Relaxed structures: AuGa

In AuGa, a fraction x of the Au atoms was replaced by Pt. Every composition used one cell of 6 atoms with 3 of these sites, and the atoms and the lattice relaxed.

AuGa (C2), relaxed in PBEsol (GPAW):
{"group": "C2", "cell": {"a": 3.552, "b": 7.402, "c": 2.815, "beta": 90.25}, "sites": [["Au", "2a", 0, 0.848, 0], ["Ga", "2b", 0, 0.152, 0.5]]}

PtGa (C2), relaxed in PBEsol (GPAW):
{"group": "C2", "cell": {"a": 3.658, "b": 6.621, "c": 2.78, "beta": 90.06}, "sites": [["Ga", "2b", 0, 0.163, 0.5], ["Pt", "2a", 0, 0.837, 0]]}
